Computed properties of Mg3Co4Ga (P4/mmm)

Mg3Co4Ga was derived from Mg3Rh4Al (P4/mmm) by replacing Al by Ga, then replacing Rh by Co.

How was it computed?
Our DFT code relaxed the cell in PBEsol, with our DFT code's soft PAW datasets, plane waves to 420 eV, Gaussian smearing of 0.1 eV. A copy was also relaxed with the machine-learned potential MACE-MPA-0 and r2SCAN (our DFT code).

Computing times, on virtual CPUs of a shared AMD EPYC server
Method | k-points | One run
PBEsol (our DFT code) | 12×12×3 | 57 s on 1 CPU
r2SCAN (our DFT code) | 12×12×3 | 63 s on 1 CPU
rMS-RPBEl (VASP) | 12×12×3 | not given
MACE-MPA-0 | n/a | under 1 s on 1 CPU
PBEsol+DMFT (w2dynamics) | 14×14×4 | not given
One run is the wall time to compute the 8-atom cell from scratch, at fixed geometry with those k-points, plus any analysis of its bands, orbitals and charges, which differs between methods. DMFT's k-points and times are for primitive cells, which can have fewer atoms, and one run covers its bands and all the iterations of its loop.

A machine-learned potential finds that this structure, once disturbed, distorts and gains at least 28 meV per atom. The density of states is a broadened average over interpolated bands, and can be 20% or more from the value at the Fermi level itself. Bulk Mg3Co4Ga was computed with parallel spins. At its relaxed geometry under PBEsol, one antiparallel start ends within 15 meV per magnetic atom, so the true order is left open.

Where are the atoms?
Tetragonal, P4/mmm (No. 123), with a = 2.920 Å, c = 12.084 Å
Mg 1a (0, 0, 0), 2g (0, 0, 0.2595)
Ga 1b (0, 0, 1/2)
Co 2h (1/2, 1/2, 0.1293), 2h (1/2, 1/2, 0.3918)

What is known of its stability?
At 0 K, PBEsol finds no imaginary vibration at the zone centre, though MACE-MPA-0 finds it unstable, with imaginary vibration in a supercell of 32 atoms (down to 112i cm⁻¹). In PBEsol it is unstable against its elements.

What does the calculation predict?
Formation energy (eV/atom): PBEsol gives 0.097, MACE-MPA-0 gives 0.052
Spin moment per atom (μB): PBEsol gives 0.19, r2SCAN gives 0.35
Volume per atom (Å³): PBEsol gives 12.87, MACE-MPA-0 gives 13.55
Bulk modulus (GPa): PBEsol gives 116, MACE-MPA-0 gives 98
Density of states at E_F (states/eV per atom): PBEsol gives 1.18, r2SCAN gives 0.51
Shear modulus (GPa): PBEsol gives 64, MACE-MPA-0 gives 43

It has no band gap in PBEsol, and the states at the Fermi level are mainly Co d. Dynamical mean-field theory (PBEsol+DMFT in w2dynamics; U = 7.3 eV and J = 0.88 eV on Co d) describes the paramagnet at 600 K. Such results depend on U and J. The paramagnet is a Fermi liquid. It has a mass enhancement of 2.1 and no large unscreened d moment.